HfTaNb2C4 (C2/m)

The starting structure is that of HfC (Fm-3m), with 1/2 of the Hf replaced by Nb and 1/4 of the Hf replaced by Ta in one ordered arrangement.

The geometry is from PBEsol (GPAW, 500 eV cutoff) under symmetry constraints. Values from the machine-learned potential MACE-MPA-0 follow a separate relaxation.

Computing times, on virtual CPUs of a shared server
Method | k-points | One run
PBEsol (GPAW) | 12×12×7 | 3.8 min on 8 CPUs
MACE-MPA-0 | n/a | under 1 s on 1 CPU
One run is the wall time to compute the 8-atom cell from scratch, at fixed geometry with those k-points, plus any analysis of its bands, orbitals and charges, which differs between methods.

The density of states is a broadened average over interpolated bands, and can be 20% or more from the value at the Fermi level itself. The formation energy's elemental references include diamond-cubic C. The k-mesh alone can make changes of about 3% in the density of states, so its trend here is hardly resolved.

Monoclinic, C2/m (No. 12), with a = 10.522 Å, b = 3.168 Å, c = 5.489 Å, β = 100.1°
C 4i (0.1251, 0, 0.381), 4i (0.3726, 0, 0.130)
Nb 4i (0.7490, 0, 0.251)
Hf 2a (0, 0, 0)
Ta 2d (0, 1/2, 1/2)

Property | PBEsol | MACE-MPA-0
Formation energy (eV/atom) | −0.758 | −0.718
Volume per atom (Å³) | 11.26 | 11.61
Bulk modulus (GPa) | n/a | 329
Density of states at E_F (states/eV per atom) | 0.31 | n/a

It has no band gap in PBEsol.

At 0 K, MACE-MPA-0 finds no imaginary vibration in a supercell of 64 atoms.